Relaxed structures: Cd3ZnCl8

Sheets with different numbers of layers were taken from layered Cd3ZnCl8, stacked as in the bulk. Each sheet stands free in vacuum, and its atoms and in-plane lattice relaxed.

A sheet of Cd3ZnCl8 (C2/m), 1 layer, relaxed in PBE+D3(BJ) (Quantum ESPRESSO):
12
Lattice="3.7732 0 0 0 13.1089 0 0 0 15.9749" pbc="T T F"
Cl 1.887 1.163 6.54
Cl 0 10.918 6.459
Cl 0 4.523 6.616
Cl 1.887 7.495 6.576
Cd 1.887 9.759 7.905
Cd 0 0 7.987
Zn 0 6.554 7.987
Cd 1.887 3.349 8.07
Cl 1.887 5.614 9.399
Cl 0 8.586 9.359
Cl 1.887 11.946 9.435
Cl 0 2.191 9.516

A sheet of Cd3ZnCl8 (C2/m), 2 layers, relaxed in PBE+D3(BJ) (Quantum ESPRESSO):
24
Lattice="3.775 0 0 0 13.1186 0 0 0 21.8198" pbc="T T F"
Cl 0 10.905 6.432
Cl 1.887 1.169 6.483
Cl 0 4.537 6.592
Cl 1.887 7.505 6.574
Cd 1.887 9.769 7.903
Cd 0 13.114 7.92
Cd 1.887 3.351 8.03
Zn 0 6.563 7.979
Cl 1.887 5.61 9.375
Cl 0 8.594 9.354
Cl 1.887 11.971 9.379
Cl 0 2.178 9.451
Cl 1.887 3.256 12.369
Cl 0 6.582 12.441
Cl 0 12.943 12.445
Cl 1.887 9.959 12.466
Cd 0 2.084 13.79
Zn 1.887 11.99 13.841
Cd 1.887 5.439 13.9
Cd 0 8.784 13.916
Cl 1.887 0.897 15.227
Cl 0 11.048 15.246
Cl 0 4.265 15.337
Cl 1.887 7.648 15.388
